Relaxed structures: NiAl7

In NiAl7, one Ni atom in 4 was replaced by Co or Cu. All runs used one cell of 32 atoms, in which the atoms and the lattice relaxed.

NiAl7 (Fm-3m), relaxed in rVV10 (our DFT code):
{"group": "Fm-3m", "cell": {"a": 7.858}, "sites": [["Al", "4b", 0, 0, 0.5], ["Al", "24d", 0, 0.25, 0.25], ["Ni", "4a", 0, 0, 0]]}

NiAl7 (Fm-3m), relaxed in r2SCAN-L (VASP):
{"group": "Fm-3m", "cell": {"a": 7.77}, "sites": [["Al", "4b", 0, 0, 0.5], ["Al", "24d", 0, 0.25, 0.25], ["Ni", "4a", 0, 0, 0]]}

NiAl7 (Fm-3m), relaxed in LDA (CP2K):
{"group": "Fm-3m", "cell": {"a": 7.704}, "sites": [["Al", "4b", 0, 0, 0.5], ["Al", "24d", 0, 0.25, 0.25], ["Ni", "4a", 0, 0, 0]]}

Co substituting for Ni in NiAl7 (Fm-3m), 1 in 4, relaxed in r2SCAN (our DFT code):
{"group": "Pm-3m", "cell": {"a": 7.792}, "sites": [["Al", "1b", 0.5, 0.5, 0.5], ["Al", "3d", 0, 0, 0.5], ["Al", "12i", 0, 0.2482, 0.2482], ["Al", "12j", 0.2493, 0.2493, 0.5], ["Co", "1a", 0, 0, 0], ["Ni", "3c", 0, 0.5, 0.5]]}

Co substituting for Ni in NiAl7 (Fm-3m), 1 in 4, relaxed in PBEsol (VASP):
{"group": "Pm-3m", "cell": {"a": 7.812}, "sites": [["Al", "1b", 0.5, 0.5, 0.5], ["Al", "3d", 0, 0, 0.5], ["Al", "12i", 0, 0.2481, 0.2481], ["Al", "12j", 0.2493, 0.2493, 0.5], ["Co", "1a", 0, 0, 0], ["Ni", "3c", 0, 0.5, 0.5]]}

Co substituting for Ni in NiAl7 (Fm-3m), 1 in 4, relaxed in rVV10 (our DFT code):
{"group": "Pm-3m", "cell": {"a": 7.851}, "sites": [["Al", "1b", 0.5, 0.5, 0.5], ["Al", "3d", 0, 0, 0.5], ["Al", "12i", 0, 0.2482, 0.2482], ["Al", "12j", 0.2493, 0.2493, 0.5], ["Co", "1a", 0, 0, 0], ["Ni", "3c", 0, 0.5, 0.5]]}

Co substituting for Ni in NiAl7 (Fm-3m), 1 in 4, relaxed in r2SCAN-L (VASP):
{"group": "Pm-3m", "cell": {"a": 7.764}, "sites": [["Al", "1b", 0.5, 0.5, 0.5], ["Al", "3d", 0, 0, 0.5], ["Al", "12i", 0, 0.248, 0.248], ["Al", "12j", 0.2492, 0.2492, 0.5], ["Co", "1a", 0, 0, 0], ["Ni", "3c", 0, 0.5, 0.5]]}

Co substituting for Ni in NiAl7 (Fm-3m), 1 in 4, relaxed in HSE06 (our DFT code):
{"group": "Pm-3m", "cell": {"a": 7.825}, "sites": [["Al", "1b", 0.5, 0.5, 0.5], ["Al", "3d", 0, 0, 0.5], ["Al", "12i", 0, 0.2474, 0.2474], ["Al", "12j", 0.2491, 0.2491, 0.5], ["Co", "1a", 0, 0, 0], ["Ni", "3c", 0, 0.5, 0.5]]}

Co substituting for Ni in NiAl7 (Fm-3m), 1 in 4, relaxed in LDA (CP2K):
{"group": "Pm-3m", "cell": {"a": 7.7}, "sites": [["Al", "1b", 0.5, 0.5, 0.5], ["Al", "3d", 0, 0, 0.5], ["Al", "12i", 0, 0.2484, 0.2484], ["Al", "12j", 0.2493, 0.2493, 0.5], ["Co", "1a", 0, 0, 0], ["Ni", "3c", 0, 0.5, 0.5]]}

Cu substituting for Ni in NiAl7 (Fm-3m), 1 in 4, relaxed in r2SCAN (our DFT code):
{"group": "Pm-3m", "cell": {"a": 7.818}, "sites": [["Al", "1b", 0.5, 0.5, 0.5], ["Al", "3d", 0, 0, 0.5], ["Al", "12i", 0, 0.2532, 0.2532], ["Al", "12j", 0.2508, 0.2508, 0.5], ["Cu", "1a", 0, 0, 0], ["Ni", "3c", 0, 0.5, 0.5]]}

Cu substituting for Ni in NiAl7 (Fm-3m), 1 in 4, relaxed in PBEsol (VASP):
{"group": "Pm-3m", "cell": {"a": 7.838}, "sites": [["Al", "1b", 0.5, 0.5, 0.5], ["Al", "3d", 0, 0, 0.5], ["Al", "12i", 0, 0.2533, 0.2533], ["Al", "12j", 0.2508, 0.2508, 0.5], ["Cu", "1a", 0, 0, 0], ["Ni", "3c", 0, 0.5, 0.5]]}

Cu substituting for Ni in NiAl7 (Fm-3m), 1 in 4, relaxed in rVV10 (our DFT code):
{"group": "Pm-3m", "cell": {"a": 7.878}, "sites": [["Al", "1b", 0.5, 0.5, 0.5], ["Al", "3d", 0, 0, 0.5], ["Al", "12i", 0, 0.2532, 0.2532], ["Al", "12j", 0.2508, 0.2508, 0.5], ["Cu", "1a", 0, 0, 0], ["Ni", "3c", 0, 0.5, 0.5]]}

Cu substituting for Ni in NiAl7 (Fm-3m), 1 in 4, relaxed in r2SCAN-L (VASP):
{"group": "Pm-3m", "cell": {"a": 7.79}, "sites": [["Al", "1b", 0.5, 0.5, 0.5], ["Al", "3d", 0, 0, 0.5], ["Al", "12i", 0, 0.2534, 0.2534], ["Al", "12j", 0.2509, 0.2509, 0.5], ["Cu", "1a", 0, 0, 0], ["Ni", "3c", 0, 0.5, 0.5]]}

Cu substituting for Ni in NiAl7 (Fm-3m), 1 in 4, relaxed in HSE06 (our DFT code):
{"group": "Pm-3m", "cell": {"a": 7.861}, "sites": [["Al", "1b", 0.5, 0.5, 0.5], ["Al", "3d", 0, 0, 0.5], ["Al", "12i", 0, 0.2542, 0.2542], ["Al", "12j", 0.251, 0.251, 0.5], ["Cu", "1a", 0, 0, 0], ["Ni", "3c", 0, 0.5, 0.5]]}

Cu substituting for Ni in NiAl7 (Fm-3m), 1 in 4, relaxed in LDA (CP2K):
{"group": "Pm-3m", "cell": {"a": 7.728}, "sites": [["Al", "1b", 0.5, 0.5, 0.5], ["Al", "3d", 0, 0, 0.5], ["Al", "12i", 0, 0.2538, 0.2538], ["Al", "12j", 0.2509, 0.2509, 0.5], ["Cu", "1a", 0, 0, 0], ["Ni", "3c", 0, 0.5, 0.5]]}
